Relaxed structures: TaTi2C2Si

The amount of Ga in TaTi2C2Si was varied, by putting it in place of one Si atom (next to 6 Ti) in cells of 36 and 24 atoms. In each cell the atoms and the lattice relaxed.

TaTi2C2Si (P3m1), relaxed in PBEsol (VASP):
{"group": "P3m1", "cell": {"a": 3.075, "c": 17.662}, "sites": [["C", "1b", "1/3", "2/3", 0.0689], ["C", "1b", "1/3", "2/3", 0.4256], ["C", "1c", "2/3", "1/3", 0.575], ["C", "1c", "2/3", "1/3", 0.9266], ["Si", "1a", 0, 0, 0.2516], ["Si", "1a", 0, 0, 0.7513], ["Ta", "1a", 0, 0, 0.5002], ["Ta", "1c", "2/3", "1/3", 0.1377], ["Ti", "1a", 0, 0, 0.9987], ["Ti", "1b", "1/3", "2/3", 0.638], ["Ti", "1b", "1/3", "2/3", 0.8643], ["Ti", "1c", "2/3", "1/3", 0.362]]}

Ga substituting for Si (next to 6 Ti) in TaTi2C2Si (P3m1), 16.7% Ga, relaxed in PBEsol (VASP):
{"group": "P31m", "cell": {"a": 5.335, "c": 17.714}, "sites": [["C", "3c", 0, 0.3332, 0.4262], ["C", "3c", 0, 0.3332, 0.0722], ["C", "3c", 0, 0.6667, 0.5753], ["C", "3c", 0, 0.6667, 0.9303], ["Ga", "1a", 0, 0, 0.2487], ["Si", "1a", 0, 0, 0.7485], ["Si", "2b", "1/3", "2/3", 0.2487], ["Si", "2b", "1/3", "2/3", 0.7485], ["Ta", "1a", 0, 0, 0.5009], ["Ta", "2b", "1/3", "2/3", 0.5012], ["Ta", "3c", 0, 0.3334, 0.8621], ["Ti", "1a", 0, 0, 0], ["Ti", "2b", "1/3", "2/3", 0.9998], ["Ti", "3c", 0, 0.3333, 0.6383], ["Ti", "3c", 0, 0.6639, 0.3641], ["Ti", "3c", 0, 0.6642, 0.1333]]}

Ga substituting for Si (next to 6 Ti) in TaTi2C2Si (P3m1), 25% Ga, relaxed in PBEsol (VASP):
24
Lattice="2.6694 1.5412 0 -2.6694 1.5412 0 0 0 35.5022" pbc="T T T"
C -0.89 1.541 1.182
Ta 0.89 1.541 2.395
Si 0 0 4.403
Ti 0.89 1.541 6.361
C -0.89 1.541 7.47
Ta 0 0 8.781
C 0.89 1.541 10.118
Ti -0.89 1.541 11.196
Ga 0 0 13.33
Ti -0.89 1.541 15.481
C 0.89 1.541 16.533
Ti 0 0 17.833
C -0.89 1.541 19.057
Ta 0.89 1.541 20.261
Si 0 0 22.28
Ti 0.89 1.541 24.227
C -0.89 1.541 25.348
Ta 0 0 26.663
C 0.89 1.541 27.982
Ti -0.89 1.541 29.096
Si 0 0 31.088
Ti -0.89 1.541 33.074
C 0.89 1.541 34.174
Ti 0 0 35.445

Ga substituting for Si (next to 6 Ti) in TaTi2C2Si (P3m1), 25% Ga, relaxed in r2SCAN (GPAW):
24
Lattice="2.6892 1.5526 0 -2.6892 1.5526 0 0 0 35.6524" pbc="T T T"
C -0.896 1.553 1.209
Ta 0.896 1.553 2.419
Si 0 0 4.415
Ti 0.896 1.553 6.374
C -0.896 1.553 7.502
Ta 0 0 8.812
C 0.896 1.553 10.149
Ti -0.896 1.553 11.243
Ga 0 0 13.383
Ti -0.896 1.553 15.543
C 0.896 1.553 16.603
Ti 0 0 17.916
C -0.896 1.553 19.16
Ta 0.896 1.553 20.363
Si 0 0 22.37
Ti 0.896 1.553 24.316
C -0.896 1.553 25.457
Ta 0 0 26.77
C 0.896 1.553 28.089
Ti -0.896 1.553 29.218
Si 0 0 31.215
Ti -0.896 1.553 33.208
C 0.896 1.553 34.319
Ti 0 0 35.601
